Relaxed structures: SrPtF6

Biaxial strain was applied to SrPtF6 in the (001) plane. Positive strain is tensile. The atoms and the rest of the lattice relaxed, so that the only stress is the imposed one.

SrPtF6 (Fm-3m), relaxed in HSE06 (VASP):
{"group": "Fm-3m", "cell": {"a": 8.676}, "sites": [["F", "24e", 0, 0, 0.2772], ["Pt", "4b", 0, 0, 0.5], ["Sr", "4a", 0, 0, 0]]}

SrPtF6 (Fm-3m), relaxed in PBEsol (Quantum ESPRESSO):
{"group": "Fm-3m", "cell": {"a": 8.612}, "sites": [["F", "24e", 0, 0, 0.2756], ["Pt", "4b", 0, 0, 0.5], ["Sr", "4a", 0, 0, 0]]}

SrPtF6 (Fm-3m), relaxed in r2SCAN (VASP):
{"group": "Fm-3m", "cell": {"a": 8.677}, "sites": [["F", "24e", 0, 0, 0.2759], ["Pt", "4b", 0, 0, 0.5], ["Sr", "4a", 0, 0, 0]]}

SrPtF6 (Fm-3m), relaxed in LDA (SIESTA):
{"group": "Fm-3m", "cell": {"a": 8.504}, "sites": [["F", "24e", 0, 0, 0.2744], ["Pt", "4b", 0, 0, 0.5], ["Sr", "4a", 0, 0, 0]]}

SrPtF6 (Fm-3m), +1.5% biaxial strain in the (001) plane, relaxed in HSE06 (VASP):
{"group": "I4/mmm", "cell": {"a": 6.227, "c": 8.654}, "sites": [["F", "4e", 0, 0, 0.2766], ["F", "8h", 0.2204, 0.2204, 0.5], ["Pt", "2b", 0, 0, 0.5], ["Sr", "2a", 0, 0, 0]]}

SrPtF6 (Fm-3m), +1.5% biaxial strain in the (001) plane, relaxed in PBEsol (Quantum ESPRESSO):
{"group": "I4/mmm", "cell": {"a": 6.181, "c": 8.588}, "sites": [["F", "4e", 0, 0, 0.275], ["F", "8h", 0.2221, 0.2221, 0.5], ["Pt", "2b", 0, 0, 0.5], ["Sr", "2a", 0, 0, 0]]}

SrPtF6 (Fm-3m), +1.5% biaxial strain in the (001) plane, relaxed in r2SCAN (VASP):
{"group": "I4/mmm", "cell": {"a": 6.228, "c": 8.658}, "sites": [["F", "4e", 0, 0, 0.2754], ["F", "8h", 0.2218, 0.2218, 0.5], ["Pt", "2b", 0, 0, 0.5], ["Sr", "2a", 0, 0, 0]]}

SrPtF6 (Fm-3m), +1.5% biaxial strain in the (001) plane, relaxed in LDA (SIESTA):
{"group": "I4/mmm", "cell": {"a": 6.104, "c": 8.486}, "sites": [["F", "4e", 0, 0, 0.2739], ["F", "8h", 0.2235, 0.2235, 0.5], ["Pt", "2b", 0, 0, 0.5], ["Sr", "2a", 0, 0, 0]]}

SrPtF6 (Fm-3m), +3% biaxial strain in the (001) plane, relaxed in HSE06 (VASP):
{"group": "I4/mmm", "cell": {"a": 6.319, "c": 8.633}, "sites": [["F", "4e", 0, 0, 0.276], ["F", "8h", 0.218, 0.218, 0.5], ["Pt", "2b", 0, 0, 0.5], ["Sr", "2a", 0, 0, 0]]}

SrPtF6 (Fm-3m), +3% biaxial strain in the (001) plane, relaxed in PBEsol (Quantum ESPRESSO):
{"group": "I4/mmm", "cell": {"a": 6.272, "c": 8.567}, "sites": [["F", "4e", 0, 0, 0.2743], ["F", "8h", 0.2197, 0.2197, 0.5], ["Pt", "2b", 0, 0, 0.5], ["Sr", "2a", 0, 0, 0]]}

SrPtF6 (Fm-3m), +3% biaxial strain in the (001) plane, relaxed in r2SCAN (VASP):
{"group": "I4/mmm", "cell": {"a": 6.32, "c": 8.639}, "sites": [["F", "4e", 0, 0, 0.2749], ["F", "8h", 0.2195, 0.2195, 0.5], ["Pt", "2b", 0, 0, 0.5], ["Sr", "2a", 0, 0, 0]]}

SrPtF6 (Fm-3m), +3% biaxial strain in the (001) plane, relaxed in LDA (SIESTA):
{"group": "I4/mmm", "cell": {"a": 6.194, "c": 8.472}, "sites": [["F", "4e", 0, 0, 0.2735], ["F", "8h", 0.2212, 0.2212, 0.5], ["Pt", "2b", 0, 0, 0.5], ["Sr", "2a", 0, 0, 0]]}

SrPtF6 (Fm-3m), +4.5% biaxial strain in the (001) plane, relaxed in HSE06 (VASP):
{"group": "I4/mmm", "cell": {"a": 6.411, "c": 8.612}, "sites": [["F", "4e", 0, 0, 0.2754], ["F", "8h", 0.2154, 0.2154, 0.5], ["Pt", "2b", 0, 0, 0.5], ["Sr", "2a", 0, 0, 0]]}

SrPtF6 (Fm-3m), +4.5% biaxial strain in the (001) plane, relaxed in PBEsol (Quantum ESPRESSO):
{"group": "I4/mmm", "cell": {"a": 6.363, "c": 8.547}, "sites": [["F", "4e", 0, 0, 0.2737], ["F", "8h", 0.2172, 0.2172, 0.5], ["Pt", "2b", 0, 0, 0.5], ["Sr", "2a", 0, 0, 0]]}

SrPtF6 (Fm-3m), +4.5% biaxial strain in the (001) plane, relaxed in r2SCAN (VASP):
{"group": "I4/mmm", "cell": {"a": 6.412, "c": 8.622}, "sites": [["F", "4e", 0, 0, 0.2744], ["F", "8h", 0.217, 0.217, 0.5], ["Pt", "2b", 0, 0, 0.5], ["Sr", "2a", 0, 0, 0]]}

SrPtF6 (Fm-3m), +4.5% biaxial strain in the (001) plane, relaxed in LDA (SIESTA):
{"group": "I4/mmm", "cell": {"a": 6.284, "c": 8.457}, "sites": [["F", "4e", 0, 0, 0.2731], ["F", "8h", 0.2188, 0.2188, 0.5], ["Pt", "2b", 0, 0, 0.5], ["Sr", "2a", 0, 0, 0]]}

SrPtF6 (Fm-3m), +4.5% biaxial strain in the (001) plane, other dimensions held, relaxed in HSE06 (VASP):
{"group": "I4/mmm", "cell": {"a": 6.411, "c": 8.676}, "sites": [["F", "4e", 0, 0, 0.2765], ["F", "8h", 0.2155, 0.2155, 0.5], ["Pt", "2b", 0, 0, 0.5], ["Sr", "2a", 0, 0, 0]]}

SrPtF6 (Fm-3m), +4.5% biaxial strain in the (001) plane, other dimensions held, relaxed in PBEsol (Quantum ESPRESSO):
{"group": "I4/mmm", "cell": {"a": 6.363, "c": 8.612}, "sites": [["F", "4e", 0, 0, 0.2748], ["F", "8h", 0.2173, 0.2173, 0.5], ["Pt", "2b", 0, 0, 0.5], ["Sr", "2a", 0, 0, 0]]}

SrPtF6 (Fm-3m), +4.5% biaxial strain in the (001) plane, other dimensions held, relaxed in r2SCAN (VASP):
{"group": "I4/mmm", "cell": {"a": 6.412, "c": 8.677}, "sites": [["F", "4e", 0, 0, 0.2753], ["F", "8h", 0.217, 0.217, 0.5], ["Pt", "2b", 0, 0, 0.5], ["Sr", "2a", 0, 0, 0]]}

SrPtF6 (Fm-3m), +4.5% biaxial strain in the (001) plane, other dimensions held, relaxed in LDA (SIESTA):
{"group": "I4/mmm", "cell": {"a": 6.284, "c": 8.504}, "sites": [["F", "4e", 0, 0, 0.2738], ["F", "8h", 0.2189, 0.2189, 0.5], ["Pt", "2b", 0, 0, 0.5], ["Sr", "2a", 0, 0, 0]]}
